Relaxed structures: Ti4O5

In Ti4O5, one O atom in 20 (5-fold site) was replaced by N or F. All runs used one cell of 36 atoms, in which the atoms and the lattice relaxed.

N substituting for O (5-fold site) in Ti4O5 (I4/m), 1 in 20, relaxed in r2SCAN:
36
Lattice="6.6006 -0.0046 4.1392 -0.0046 6.5949 -4.1392 -6.6006 0.0046 4.1392" pbc="T T T"
Ti 0.7 4.733 -2.082
Ti -1.874 5.867 -2.086
O -0.603 2.037 0
Ti 1.433 2.541 0
O -3.328 3.349 0
Ti -1.44 3.973 0
O 0.618 4.536 0
Ti 2.63 5.176 0
Ti -4.066 5.284 0
O -2.049 5.97 0
O 4.586 6.017 0
Ti 1.886 0.689 2.012
O -0.007 0.004 2.105
O -2.683 1.248 2.055
O 3.918 1.243 2.084
Ti -0.708 1.873 2.059
O -5.343 2.686 2.075
O 1.258 2.682 2.064
O -1.257 3.894 2.073
O 5.344 3.889 2.066
Ti 0.7 4.733 2.082
O -3.91 5.333 2.075
O 2.691 5.329 2.064
Ti -1.874 5.867 2.086
N -4.602 0.631 4.139
O 2.073 0.603 4.139
Ti -2.63 1.402 4.139
Ti 4.007 1.466 4.139
O -0.609 2.057 4.139
Ti 1.444 2.582 4.139
O -3.309 3.287 4.139
Ti -1.446 4.023 4.139
O 0.594 4.544 4.139
O -0.007 0.004 6.174
Ti -0.708 1.873 6.22
Ti 1.886 0.689 6.267

N substituting for O (5-fold site) in Ti4O5 (I4/m), 1 in 20, relaxed in PBE:
36
Lattice="6.6373 -0.003 4.1666 -0.003 6.6292 -4.1666 -6.6373 0.003 4.1666" pbc="T T T"
Ti 0.7 4.755 -2.094
Ti -1.884 5.905 -2.096
O -0.609 2.047 0
Ti 1.443 2.559 0
O 3.309 3.305 0
O -3.336 3.356 0
Ti -1.444 3.999 0
O 0.622 4.569 0
Ti 2.639 5.21 0
Ti -4.075 5.304 0
O -2.049 6.005 0
O 4.611 6.039 0
Ti 1.899 0.69 2.018
O -0.005 0.003 2.114
O -2.698 1.26 2.071
O 3.939 1.257 2.096
Ti -0.708 1.88 2.073
O -5.37 2.697 2.088
O 1.268 2.693 2.078
O -1.268 3.917 2.087
O 5.369 3.914 2.079
Ti 0.7 4.755 2.094
O -3.934 5.355 2.088
O 2.703 5.352 2.079
Ti -1.884 5.905 2.096
N -4.631 0.631 4.167
O 2.083 0.614 4.167
Ti -2.653 1.411 4.167
Ti 4.031 1.465 4.167
O -0.611 2.064 4.167
Ti 1.456 2.603 4.167
Ti -1.45 4.035 4.167
O 0.6 4.572 4.167
O -0.005 0.003 6.22
Ti 1.899 0.69 6.315
Ti -0.708 1.88 6.26

F substituting for O (5-fold site) in Ti4O5 (I4/m), 1 in 20, relaxed in r2SCAN:
36
Lattice="6.6996 -0.0344 4.122 -0.0345 6.6026 -4.122 -6.6996 0.0344 4.122" pbc="T T T"
Ti -1.903 6.028 -2.063
O 0.028 6.591 -2.131
Ti 0.729 4.671 -2.016
O -0.655 2.063 0
Ti 1.33 2.896 0
O 3.29 3.259 0
Ti -1.418 4.019 0
O 0.455 4.803 0
Ti -4.063 5.011 0
Ti 2.487 5.099 0
O 4.508 5.842 0
O -2.172 5.978 0
O 3.889 1.28 2.019
O 1.221 2.614 2.043
O 5.445 3.935 2.049
Ti 0.729 4.671 2.016
O -4 5.409 2.019
O -2.81 1.315 2.103
Ti -0.79 1.834 2.083
O -5.479 2.648 2.079
O -1.255 3.97 2.073
O 2.7 5.375 2.104
Ti -1.903 6.028 2.063
O 0.028 6.591 2.131
Ti 1.922 0.7 2.209
O 2.054 0.593 4.122
F -4.617 0.707 4.122
Ti 4.086 1.3 4.122
Ti -2.474 1.507 4.122
O -0.477 1.948 4.122
Ti 1.462 2.637 4.122
O 3.411 3.205 4.122
Ti -1.46 3.825 4.122
O 0.612 4.529 4.122
Ti 1.922 0.7 6.035
Ti -0.79 1.834 6.161

F substituting for O (5-fold site) in Ti4O5 (I4/m), 1 in 20, relaxed in PBE:
36
Lattice="6.6984 -0.016 4.1615 -0.0161 6.6527 -4.1615 -6.6984 0.016 4.1615" pbc="T T T"
Ti -1.893 6.046 -2.075
O 0.028 6.649 -2.141
Ti 0.729 4.718 -2.036
O -0.641 2.043 0
Ti 1.319 2.923 0
O -3.282 3.267 0
O 3.301 3.29 0
Ti -1.364 4.027 0
O 0.508 4.86 0
Ti -4.046 5.036 0
Ti 2.532 5.157 0
O 4.541 5.915 0
O -2.149 6.01 0
O 3.906 1.289 2.036
Ti 0.729 4.718 2.036
O -3.978 5.424 2.041
O -2.793 1.305 2.125
Ti -0.775 1.867 2.106
O 1.241 2.637 2.061
O -5.457 2.653 2.101
O -1.26 3.992 2.092
O 5.438 3.976 2.069
O 2.721 5.408 2.121
Ti -1.893 6.046 2.075
O 0.028 6.649 2.141
Ti 1.918 0.699 2.241
O 2.034 0.605 4.162
F -4.624 0.687 4.162
Ti 4.069 1.342 4.162
Ti -2.474 1.497 4.162
O -0.499 1.972 4.162
Ti 1.453 2.662 4.162
Ti -1.441 3.884 4.162
O 0.623 4.582 4.162
Ti 1.918 0.699 6.082
Ti -0.775 1.867 6.217
